Relaxed structures: HfTi5Mo2Ga4

Biaxial strain was applied to HfTi5Mo2Ga4 in the (001) plane. Positive strain is tensile. Indices refer to the conventional cell of the ordered crystal (C2/m). The atoms and the rest of the lattice relaxed, so that the only stress is the imposed one.

HfTi5Mo2Ga4 (C2/m), relaxed in HSE06:
{"group": "C2/m", "cell": {"a": 8.691, "b": 6.813, "c": 6.85, "beta": 108.42}, "sites": [["Ga", "8j", 0.0805, 0.2564, 0.3232], ["Hf", "2a", 0, 0, 0], ["Mo", "4e", 0.25, 0.25, 0], ["Ti", "2b", 0, 0.5, 0], ["Ti", "4i", 0.1661, 0, 0.6653], ["Ti", "4i", 0.1681, 0.5, 0.669]]}

HfTi5Mo2Ga4 (C2/m), +0.8% biaxial strain in the (001) plane, relaxed in r2SCAN:
{"group": "C2/m", "cell": {"a": 8.736, "b": 6.881, "c": 6.837, "beta": 108.53}, "sites": [["Ga", "8j", 0.0801, 0.2566, 0.322], ["Hf", "2a", 0, 0, 0], ["Mo", "4e", 0.25, 0.25, 0], ["Ti", "2b", 0, 0.5, 0], ["Ti", "4i", 0.1655, 0, 0.6639], ["Ti", "4i", 0.1681, 0.5, 0.6677]]}

HfTi5Mo2Ga4 (C2/m), +0.8% biaxial strain in the (001) plane, relaxed in PBEsol:
{"group": "C2/m", "cell": {"a": 8.653, "b": 6.843, "c": 6.777, "beta": 108.45}, "sites": [["Ga", "8j", 0.0799, 0.2575, 0.3231], ["Hf", "2a", 0, 0, 0], ["Mo", "4e", 0.25, 0.25, 0], ["Ti", "2b", 0, 0.5, 0], ["Ti", "4i", 0.1649, 0, 0.664], ["Ti", "4i", 0.1695, 0.5, 0.6684]]}

HfTi5Mo2Ga4 (C2/m), +0.8% biaxial strain in the (001) plane, relaxed in HSE06:
{"group": "C2/m", "cell": {"a": 8.761, "b": 6.867, "c": 6.824, "beta": 108.64}, "sites": [["Ga", "8j", 0.0806, 0.2564, 0.3233], ["Hf", "2a", 0, 0, 0], ["Mo", "4e", 0.25, 0.25, 0], ["Ti", "2b", 0, 0.5, 0], ["Ti", "4i", 0.1666, 0, 0.6662], ["Ti", "4i", 0.1679, 0.5, 0.6699]]}

HfTi5Mo2Ga4 (C2/m), +1.6% biaxial strain in the (001) plane, relaxed in r2SCAN:
{"group": "C2/m", "cell": {"a": 8.806, "b": 6.936, "c": 6.808, "beta": 108.76}, "sites": [["Ga", "8j", 0.0801, 0.2565, 0.3221], ["Hf", "2a", 0, 0, 0], ["Mo", "4e", 0.25, 0.25, 0], ["Ti", "2b", 0, 0.5, 0], ["Ti", "4i", 0.166, 0, 0.6647], ["Ti", "4i", 0.168, 0.5, 0.6686]]}

HfTi5Mo2Ga4 (C2/m), +1.6% biaxial strain in the (001) plane, relaxed in PBEsol:
{"group": "C2/m", "cell": {"a": 8.721, "b": 6.897, "c": 6.746, "beta": 108.7}, "sites": [["Ga", "8j", 0.08, 0.2573, 0.3232], ["Hf", "2a", 0, 0, 0], ["Mo", "4e", 0.25, 0.25, 0], ["Ti", "2b", 0, 0.5, 0], ["Ti", "4i", 0.1656, 0, 0.6648], ["Ti", "4i", 0.1693, 0.5, 0.6693]]}

HfTi5Mo2Ga4 (C2/m), +1.6% biaxial strain in the (001) plane, relaxed in HSE06:
{"group": "C2/m", "cell": {"a": 8.83, "b": 6.922, "c": 6.798, "beta": 108.87}, "sites": [["Ga", "8j", 0.0806, 0.2563, 0.3234], ["Hf", "2a", 0, 0, 0], ["Mo", "4e", 0.25, 0.25, 0], ["Ti", "2b", 0, 0.5, 0], ["Ti", "4i", 0.167, 0, 0.667], ["Ti", "4i", 0.1678, 0.5, 0.6708]]}

HfTi5Mo2Ga4 (C2/m), +2.4% biaxial strain in the (001) plane, relaxed in r2SCAN:
{"group": "C2/m", "cell": {"a": 8.875, "b": 6.99, "c": 6.778, "beta": 109.0}, "sites": [["Ga", "8j", 0.0801, 0.2564, 0.3221], ["Hf", "2a", 0, 0, 0], ["Mo", "4e", 0.25, 0.25, 0], ["Ti", "2b", 0, 0.5, 0], ["Ti", "4i", 0.1665, 0, 0.6655], ["Ti", "4i", 0.1678, 0.5, 0.6694]]}

HfTi5Mo2Ga4 (C2/m), +2.4% biaxial strain in the (001) plane, relaxed in PBEsol:
{"group": "C2/m", "cell": {"a": 8.79, "b": 6.952, "c": 6.712, "beta": 108.95}, "sites": [["Ga", "8j", 0.08, 0.2571, 0.3232], ["Hf", "2a", 0, 0, 0], ["Mo", "4e", 0.25, 0.25, 0], ["Ti", "2b", 0, 0.5, 0], ["Ti", "4i", 0.1662, 0, 0.6654], ["Ti", "4i", 0.169, 0.5, 0.6702]]}

HfTi5Mo2Ga4 (C2/m), +2.4% biaxial strain in the (001) plane, relaxed in r2SCAN+SOC:
{"group": "C2/m", "cell": {"a": 8.875, "b": 6.989, "c": 6.777, "beta": 109.0}, "sites": [["Ga", "8j", 0.0801, 0.2563, 0.322], ["Hf", "2a", 0, 0, 0], ["Mo", "4e", 0.25, 0.25, 0], ["Ti", "2b", 0, 0.5, 0], ["Ti", "4i", 0.1665, 0, 0.6656], ["Ti", "4i", 0.1679, 0.5, 0.6695]]}

HfTi5Mo2Ga4 (C2/m), +2.4% biaxial strain in the (001) plane, relaxed in HSE06:
{"group": "C2/m", "cell": {"a": 8.9, "b": 6.976, "c": 6.771, "beta": 109.11}, "sites": [["Ga", "8j", 0.0807, 0.2563, 0.3234], ["Hf", "2a", 0, 0, 0], ["Mo", "4e", 0.25, 0.25, 0], ["Ti", "2b", 0, 0.5, 0], ["Ti", "4i", 0.1675, 0, 0.6678], ["Ti", "4i", 0.1677, 0.5, 0.6716]]}

HfTi5Mo2Ga4 (C2/m), +2.4% biaxial strain in the (001) plane, other dimensions held, relaxed in r2SCAN:
{"group": "C2/m", "cell": {"a": 8.875, "b": 6.99, "c": 6.882, "beta": 108.71}, "sites": [["Ga", "8j", 0.08, 0.2563, 0.3211], ["Hf", "2a", 0, 0, 0], ["Mo", "4e", 0.25, 0.25, 0], ["Ti", "2b", 0, 0.5, 0], ["Ti", "4i", 0.1663, 0, 0.6657], ["Ti", "4i", 0.168, 0.5, 0.6692]]}

HfTi5Mo2Ga4 (C2/m), +2.4% biaxial strain in the (001) plane, other dimensions held, relaxed in PBEsol:
{"group": "C2/m", "cell": {"a": 8.79, "b": 6.952, "c": 6.823, "beta": 108.62}, "sites": [["Ga", "8j", 0.0798, 0.2571, 0.3221], ["Hf", "2a", 0, 0, 0], ["Mo", "4e", 0.25, 0.25, 0], ["Ti", "2b", 0, 0.5, 0], ["Ti", "4i", 0.1659, 0, 0.6658], ["Ti", "4i", 0.1692, 0.5, 0.6699]]}

HfTi5Mo2Ga4 (C2/m), +2.4% biaxial strain in the (001) plane, other dimensions held, relaxed in HSE06:
{"group": "C2/m", "cell": {"a": 8.9, "b": 6.976, "c": 6.866, "beta": 108.82}, "sites": [["Ga", "8j", 0.0804, 0.2562, 0.3226], ["Hf", "2a", 0, 0, 0], ["Mo", "4e", 0.25, 0.25, 0], ["Ti", "2b", 0, 0.5, 0], ["Ti", "4i", 0.1674, 0, 0.6681], ["Ti", "4i", 0.168, 0.5, 0.6716]]}
